Relaxed structures: MgSnN2

Films of MgSnN2 with (11-20) faces were cut to different thicknesses. Each has the bulk's composition, and bare surfaces. The in-plane lattice was held at the bulk's, and all atoms relaxed.

The (11-20) surface of MgSnN2 (P3m1), 3.5 Å film, relaxed in PBE (VASP):
8
Lattice="5.596 0 0 0 5.9802 0 0 0 14.7263" pbc="T T F"
N 0.745 2.982 6.443
N 3.621 4.992 6.634
Sn 2.654 3.225 6.795
Mg 5.571 4.748 6.908
Mg 5.571 1.758 7.818
Sn 2.654 0.234 7.931
N 3.621 2.002 8.093
N 0.745 5.973 8.283

The (11-20) surface of MgSnN2 (P3m1), 5.2 Å film, relaxed in PBE (VASP):
12
Lattice="5.596 0 0 0 5.9802 0 0 0 16.4527" pbc="T T F"
N 0.709 2.968 6.477
N 3.565 4.99 6.526
Sn 2.663 3.169 6.587
Mg 5.582 4.862 6.669
Sn 2.773 0 8.226
Mg 0.1 1.93 8.226
N 3.539 1.993 8.226
N 0.729 5.96 8.226
Mg 5.582 4.862 9.784
Sn 2.663 3.169 9.866
N 3.565 4.99 9.926
N 0.709 2.968 9.976

The (11-20) surface of MgSnN2 (P3m1), 6.9 Å film, relaxed in PBE (VASP):
16
Lattice="5.596 0 0 0 5.9802 0 0 0 18.179" pbc="T T F"
N 0.702 2.977 6.449
Sn 2.646 3.157 6.624
N 3.58 4.967 6.589
Mg 5.584 4.85 6.73
Sn 2.739 0.02 8.172
Mg 0.092 1.962 8.182
N 3.532 2.002 8.197
N 0.711 5.978 8.248
N 0.711 2.987 9.931
Sn 2.739 3.011 10.007
Mg 0.092 4.952 9.997
N 3.532 4.993 9.982
Mg 5.584 1.86 11.449
Sn 2.646 0.167 11.555
N 3.58 1.977 11.59
N 0.702 5.967 11.73

The (11-20) surface of MgSnN2 (P3m1), 8.6 Å film, relaxed in PBE (VASP):
20
Lattice="5.596 0 0 0 5.9802 0 0 0 19.9053" pbc="T T F"
N 0.702 2.97 6.459
Sn 2.646 3.16 6.612
N 3.576 4.965 6.57
Mg 5.58 4.852 6.701
N 0.71 0 8.208
Sn 2.736 0.006 8.178
Mg 0.093 1.96 8.207
N 3.533 1.994 8.218
N 0.689 2.983 9.953
Sn 2.717 3.013 9.953
Mg 0.096 4.994 9.953
N 3.515 5.01 9.953
N 0.71 0 11.698
Sn 2.736 0.006 11.727
Mg 0.093 1.96 11.699
N 3.533 1.994 11.687
Mg 5.58 4.852 13.205
Sn 2.646 3.16 13.293
N 3.576 4.965 13.336
N 0.702 2.97 13.446
